Crystal record: W2Ti2SeTe7 (P3m1)

This crystal was built from W2Mo2SeTe7 (P3m1; itself made from MoTe2 by substitution) by replacing Mo by Ti.

We optimised the atoms and lattice with plane-wave rev-vdW-DF2 in VASP, keeping the symmetry.

Computing times, on virtual CPUs of a shared server
Method | k-points | One run
rev-vdW-DF2 (VASP) | 10×10×1 | 5.4 min on 6 CPUs
One run is the wall time to compute the 12-atom cell from scratch, at fixed geometry with those k-points, plus any analysis of its bands, orbitals and charges, which differs between methods.

The density of states is a broadened average over interpolated bands, and can be 20% or more from the value at the Fermi level itself.

The crystal is trigonal (P3m1). Its primitive cell in extended XYZ format, in Å:
12
Lattice="3.5759 0 0 -1.788 3.0968 0 0 0 27.6814" pbc="T T T"
Se 0 2.065 22.453
Ti 0 2.065 3.381
Ti 1.788 1.032 10.436
Te 0 2.065 8.602
Te 1.788 1.032 1.545
Te 1.788 1.032 5.211
Te 0 2.065 12.271
Te 1.788 1.032 15.632
Te 1.788 1.032 19.244
Te 0 2.065 25.849
W 0 2.065 17.44
W 1.788 1.032 24.023

Property | rev-vdW-DF2
Formation energy (eV/atom) | −0.355
Volume per atom (Å³) | 25.55
Density of states within 0.4 eV of E_F (states/eV per atom) | 0.46

It has no band gap in rev-vdW-DF2, and the states at the Fermi level are mainly Ti d and Te p.